Relaxed structures: Rh3PtCu4

Hydrostatic pressure was applied to Rh3PtCu4. The atoms and the lattice relaxed at each pressure.

Rh3PtCu4 (P2/m), at 4 GPa, relaxed in r2SCAN (VASP):
{"group": "P2/m", "cell": {"a": 5.31, "b": 2.668, "c": 7.206, "beta": 90.23}, "sites": [["Cu", "1c", 0, 0, 0.5], ["Cu", "1g", 0.5, 0, 0.5], ["Cu", "2n", 0.2496, 0.5, 0.2645], ["Pt", "1a", 0, 0, 0], ["Rh", "1d", 0.5, 0, 0], ["Rh", "2n", 0.2543, 0.5, 0.7402]]}

Rh3PtCu4 (P2/m), at 4 GPa, relaxed in PBEsol (VASP):
{"group": "P2/m", "cell": {"a": 5.274, "b": 2.649, "c": 7.187, "beta": 90.18}, "sites": [["Cu", "1c", 0, 0, 0.5], ["Cu", "1g", 0.5, 0, 0.5], ["Cu", "2n", 0.2499, 0.5, 0.2637], ["Pt", "1a", 0, 0, 0], ["Rh", "1d", 0.5, 0, 0], ["Rh", "2n", 0.254, 0.5, 0.7409]]}

Rh3PtCu4 (P2/m), at 8 GPa, relaxed in r2SCAN (VASP):
{"group": "P2/m", "cell": {"a": 5.283, "b": 2.655, "c": 7.157, "beta": 90.24}, "sites": [["Cu", "1c", 0, 0, 0.5], ["Cu", "1g", 0.5, 0, 0.5], ["Cu", "2n", 0.2497, 0.5, 0.2651], ["Pt", "1a", 0, 0, 0], ["Rh", "1d", 0.5, 0, 0], ["Rh", "2n", 0.2542, 0.5, 0.7395]]}

Rh3PtCu4 (P2/m), at 8 GPa, relaxed in PBEsol (VASP):
{"group": "P2/m", "cell": {"a": 5.248, "b": 2.637, "c": 7.141, "beta": 90.19}, "sites": [["Cu", "1c", 0, 0, 0.5], ["Cu", "1g", 0.5, 0, 0.5], ["Cu", "2n", 0.2499, 0.5, 0.2643], ["Pt", "1a", 0, 0, 0], ["Rh", "1d", 0.5, 0, 0], ["Rh", "2n", 0.2539, 0.5, 0.7403]]}

Rh3PtCu4 (P2/m), at 12 GPa, relaxed in r2SCAN (VASP):
{"group": "P2/m", "cell": {"a": 5.259, "b": 2.644, "c": 7.112, "beta": 90.24}, "sites": [["Cu", "1c", 0, 0, 0.5], ["Cu", "1g", 0.5, 0, 0.5], ["Cu", "2n", 0.2497, 0.5, 0.2657], ["Pt", "1a", 0, 0, 0], ["Rh", "1d", 0.5, 0, 0], ["Rh", "2n", 0.2542, 0.5, 0.739]]}

Rh3PtCu4 (P2/m), at 12 GPa, relaxed in PBEsol (VASP):
{"group": "P2/m", "cell": {"a": 5.225, "b": 2.626, "c": 7.099, "beta": 90.19}, "sites": [["Cu", "1c", 0, 0, 0.5], ["Cu", "1g", 0.5, 0, 0.5], ["Cu", "2n", 0.2499, 0.5, 0.2648], ["Pt", "1a", 0, 0, 0], ["Rh", "1d", 0.5, 0, 0], ["Rh", "2n", 0.2539, 0.5, 0.7397]]}
